Relaxed structures: WMoMnB2

Biaxial strain was applied to WMoMnB2 in the (001) plane. Positive strain is tensile. Indices refer to the conventional cell of the ordered crystal (Cmmm). On the tetragonal axes of the simpler crystal in which Mo and W aren't told apart, (001) is of the type {001}. The atoms and the rest of the lattice relaxed, so that the only stress is the imposed one.

WMoMnB2 (Cmmm), -0.75% biaxial strain in the (001) plane, spin-polarized, relaxed in PBEsol (VASP):
{"group": "Cmmm", "cell": {"a": 8.053, "b": 8.068, "c": 3.167}, "sites": [["B", "4g", 0.115, 0.5, 0], ["B", "4i", 0, 0.1146, 0], ["Mn", "4e", 0.25, 0.25, 0], ["Mo", "4h", 0.1775, 0, 0.5], ["W", "4j", 0, 0.3217, 0.5]]}

WMoMnB2 (Cmmm), -1.5% biaxial strain in the (001) plane, spin-polarized, relaxed in PBEsol (VASP):
{"group": "Cmmm", "cell": {"a": 7.992, "b": 8.007, "c": 3.189}, "sites": [["B", "4g", 0.1154, 0.5, 0], ["B", "4i", 0, 0.1149, 0], ["Mn", "4e", 0.25, 0.25, 0], ["Mo", "4h", 0.1774, 0, 0.5], ["W", "4j", 0, 0.3217, 0.5]]}

WMoMnB2 (Cmmm), -2.25% biaxial strain in the (001) plane, spin-polarized, relaxed in PBEsol (VASP):
{"group": "Cmmm", "cell": {"a": 7.931, "b": 7.946, "c": 3.213}, "sites": [["B", "4g", 0.1159, 0.5, 0], ["B", "4i", 0, 0.1153, 0], ["Mn", "4e", 0.25, 0.25, 0], ["Mo", "4h", 0.1773, 0, 0.5], ["W", "4j", 0, 0.3216, 0.5]]}

WMoMnB2 (Cmmm), -2.25% biaxial strain in the (001) plane, other dimensions held, spin-polarized, relaxed in PBEsol (VASP):
{"group": "Cmmm", "cell": {"a": 7.931, "b": 7.946, "c": 3.147}, "sites": [["B", "4g", 0.1155, 0.5, 0], ["B", "4i", 0, 0.1148, 0], ["Mn", "4e", 0.25, 0.25, 0], ["Mo", "4h", 0.1775, 0, 0.5], ["W", "4j", 0, 0.3215, 0.5]]}
